Relaxed structures: K2PdNiH6

In K2PdNiH6, every K atom was replaced by Na, Rb or Cs. Each began in the structure of K2PdNiH6, and the atoms and the lattice relaxed within its symmetry.

K2PdNiH6 (P-3m1), relaxed in PBEsol (our DFT code):
{"group": "P-3m1", "cell": {"a": 5.602, "c": 4.948}, "sites": [["H", "6i", 0.1238, 0.2475, 0.784], ["K", "2d", "1/3", "2/3", 0.2389], ["Ni", "1a", 0, 0, 0], ["Pd", "1b", 0, 0, 0.5]]}

K2PdNiH6 (P-3m1), relaxed in OFR2 (VASP):
{"group": "P-3m1", "cell": {"a": 5.546, "c": 4.949}, "sites": [["H", "6i", 0.126, 0.2519, 0.7875], ["K", "2d", "1/3", "2/3", 0.2398], ["Ni", "1a", 0, 0, 0], ["Pd", "1b", 0, 0, 0.5]]}

K2PdNiH6 (P-3m1), relaxed in HSE06 (our DFT code):
{"group": "P-3m1", "cell": {"a": 5.654, "c": 5.024}, "sites": [["H", "6i", 0.1223, 0.2447, 0.7994], ["K", "2d", "1/3", "2/3", 0.2368], ["Ni", "1a", 0, 0, 0], ["Pd", "1b", 0, 0, 0.5]]}

Na2PdNiH6 (P-3m1), relaxed in PBEsol (our DFT code):
{"group": "P-3m1", "cell": {"a": 4.969, "c": 4.911}, "sites": [["H", "6i", 0.1399, 0.2798, 0.7824], ["Na", "2d", "1/3", "2/3", 0.2241], ["Ni", "1a", 0, 0, 0], ["Pd", "1b", 0, 0, 0.5]]}

Na2PdNiH6 (P-3m1), relaxed in OFR2 (VASP):
{"group": "P-3m1", "cell": {"a": 4.914, "c": 4.915}, "sites": [["H", "6i", 0.142, 0.2841, 0.7869], ["Na", "2d", "1/3", "2/3", 0.2194], ["Ni", "1a", 0, 0, 0], ["Pd", "1b", 0, 0, 0.5]]}

Na2PdNiH6 (P-3m1), relaxed in HSE06 (our DFT code):
{"group": "P-3m1", "cell": {"a": 5.02, "c": 5.0}, "sites": [["H", "6i", 0.1377, 0.2753, 0.8017], ["Na", "2d", "1/3", "2/3", 0.2067], ["Ni", "1a", 0, 0, 0], ["Pd", "1b", 0, 0, 0.5]]}

Rb2PdNiH6 (P-3m1), relaxed in PBEsol (our DFT code):
{"group": "P-3m1", "cell": {"a": 5.862, "c": 4.959}, "sites": [["H", "6i", 0.1181, 0.2362, 0.7834], ["Ni", "1a", 0, 0, 0], ["Pd", "1b", 0, 0, 0.5], ["Rb", "2d", "1/3", "2/3", 0.2446]]}

Rb2PdNiH6 (P-3m1), relaxed in OFR2 (VASP):
{"group": "P-3m1", "cell": {"a": 5.819, "c": 4.961}, "sites": [["H", "6i", 0.1199, 0.2398, 0.7869], ["Ni", "1a", 0, 0, 0], ["Pd", "1b", 0, 0, 0.5], ["Rb", "2d", "1/3", "2/3", 0.247]]}

Rb2PdNiH6 (P-3m1), relaxed in HSE06 (our DFT code):
{"group": "P-3m1", "cell": {"a": 5.928, "c": 5.036}, "sites": [["H", "6i", 0.1166, 0.2331, 0.7988], ["Ni", "1a", 0, 0, 0], ["Pd", "1b", 0, 0, 0.5], ["Rb", "2d", "1/3", "2/3", 0.2456]]}

Cs2PdNiH6 (P-3m1), relaxed in PBEsol (our DFT code):
{"group": "P-3m1", "cell": {"a": 6.154, "c": 4.962}, "sites": [["Cs", "2d", "1/3", "2/3", 0.2502], ["H", "6i", 0.1124, 0.2248, 0.7829], ["Ni", "1a", 0, 0, 0], ["Pd", "1b", 0, 0, 0.5]]}

Cs2PdNiH6 (P-3m1), relaxed in OFR2 (VASP):
{"group": "P-3m1", "cell": {"a": 6.124, "c": 4.966}, "sites": [["Cs", "2d", "1/3", "2/3", 0.2549], ["H", "6i", 0.1138, 0.2276, 0.7867], ["Ni", "1a", 0, 0, 0], ["Pd", "1b", 0, 0, 0.5]]}

Cs2PdNiH6 (P-3m1), relaxed in HSE06 (our DFT code):
{"group": "P-3m1", "cell": {"a": 6.248, "c": 5.046}, "sites": [["Cs", "2d", "1/3", "2/3", 0.2561], ["H", "6i", 0.1105, 0.221, 0.7987], ["Ni", "1a", 0, 0, 0], ["Pd", "1b", 0, 0, 0.5]]}

Rb2PdNiH6 (P-3m1), held on the lattice of K2PdNiH6, relaxed in r2SCAN (our DFT code):
{"group": "P-3m1", "cell": {"a": 5.614, "c": 4.977}, "sites": [["H", "6i", 0.124, 0.248, 0.7952], ["Ni", "1a", 0, 0, 0], ["Pd", "1b", 0, 0, 0.5], ["Rb", "2d", "1/3", "2/3", 0.2589]]}

Rb2PdNiH6 (P-3m1), held on the lattice of K2PdNiH6, relaxed in PBEsol (our DFT code):
{"group": "P-3m1", "cell": {"a": 5.602, "c": 4.948}, "sites": [["H", "6i", 0.1236, 0.2471, 0.786], ["Ni", "1a", 0, 0, 0], ["Pd", "1b", 0, 0, 0.5], ["Rb", "2d", "1/3", "2/3", 0.2509]]}

Rb2PdNiH6 (P-3m1), held on the lattice of K2PdNiH6, relaxed in OFR2 (VASP):
{"group": "P-3m1", "cell": {"a": 5.548, "c": 4.949}, "sites": [["H", "6i", 0.1257, 0.2514, 0.7901], ["Ni", "1a", 0, 0, 0], ["Pd", "1b", 0, 0, 0.5], ["Rb", "2d", "1/3", "2/3", 0.2549]]}

Rb2PdNiH6 (P-3m1), held on the lattice of K2PdNiH6, relaxed in HSE06 (our DFT code):
{"group": "P-3m1", "cell": {"a": 5.655, "c": 5.024}, "sites": [["H", "6i", 0.1223, 0.2447, 0.802], ["Ni", "1a", 0, 0, 0], ["Pd", "1b", 0, 0, 0.5], ["Rb", "2d", "1/3", "2/3", 0.256]]}
